Relaxed structures: SrTiO3

Biaxial strain was applied to SrTiO3 in the (111) plane. Positive strain is tensile. The atoms and the rest of the lattice relaxed, so that the only stress is the imposed one.

SrTiO3 (Pm-3m), -1% biaxial strain in the (111) plane, relaxed in PBE (VASP):
{"group": "R-3m", "cell": {"a": 5.518, "c": 6.869}, "sites": [["O", "9e", 0, 0.5, 0], ["Sr", "3a", 0, 0, 0], ["Ti", "3b", 0, 0, 0.5]]}

SrTiO3 (Pm-3m), +1% biaxial strain in the (111) plane, relaxed in PBE (VASP):
{"group": "R-3m", "cell": {"a": 5.629, "c": 6.786}, "sites": [["O", "9e", 0, 0.5, 0], ["Sr", "3a", 0, 0, 0], ["Ti", "3b", 0, 0, 0.5]]}

SrTiO3 (Pm-3m), +2% biaxial strain in the (111) plane, relaxed in PBE (VASP):
{"group": "R-3m", "cell": {"a": 5.685, "c": 6.748}, "sites": [["O", "9e", 0, 0.5, 0], ["Sr", "3a", 0, 0, 0], ["Ti", "3b", 0, 0, 0.5]]}

SrTiO3 (Pm-3m), +2% biaxial strain in the (111) plane, other dimensions held, relaxed in PBE (VASP):
{"group": "R-3m", "cell": {"a": 5.685, "c": 6.826}, "sites": [["O", "9e", 0, 0.5, 0], ["Sr", "3a", 0, 0, 0], ["Ti", "3b", 0, 0, 0.5]]}
